Relaxed structures: KB2SbO6

In KB2SbO6, every Sb atom was replaced by As, Nb, Ta or Bi. Each began in the structure of KB2SbO6, and the atoms and the lattice relaxed within its symmetry.

KB2NbO6 (R-3), relaxed in PBEsol:
{"group": "R-3", "cell": {"a": 5.068, "c": 16.949}, "sites": [["B", "6c", 0, 0, 0.2333], ["K", "3a", 0, 0, 0], ["Nb", "3b", 0, 0, 0.5], ["O", "18f", 0.0269, 0.4587, 0.9009]]}

KB2TaO6 (R-3), relaxed in PBEsol:
{"group": "R-3", "cell": {"a": 5.061, "c": 17.017}, "sites": [["B", "6c", 0, 0, 0.2331], ["K", "3a", 0, 0, 0], ["O", "18f", 0.0269, 0.4572, 0.9008], ["Ta", "3b", 0, 0, 0.5]]}

KB2BiO6 (R-3), held on the lattice of KB2SbO6, relaxed in r2SCAN:
{"group": "R-3", "cell": {"a": 4.886, "c": 18.234}, "sites": [["B", "6c", 0, 0, 0.2306], ["Bi", "3b", 0, 0, 0.5], ["K", "3a", 0, 0, 0], ["O", "18f", 0.0255, 0.2918, 0.2335]]}

KB2BiO6 (R-3), held on the lattice of KB2SbO6, relaxed in PBEsol:
{"group": "R-3", "cell": {"a": 4.886, "c": 18.316}, "sites": [["B", "6c", 0, 0, 0.2301], ["Bi", "3b", 0, 0, 0.5], ["K", "3a", 0, 0, 0], ["O", "18f", 0.0206, 0.7301, 0.2334]]}
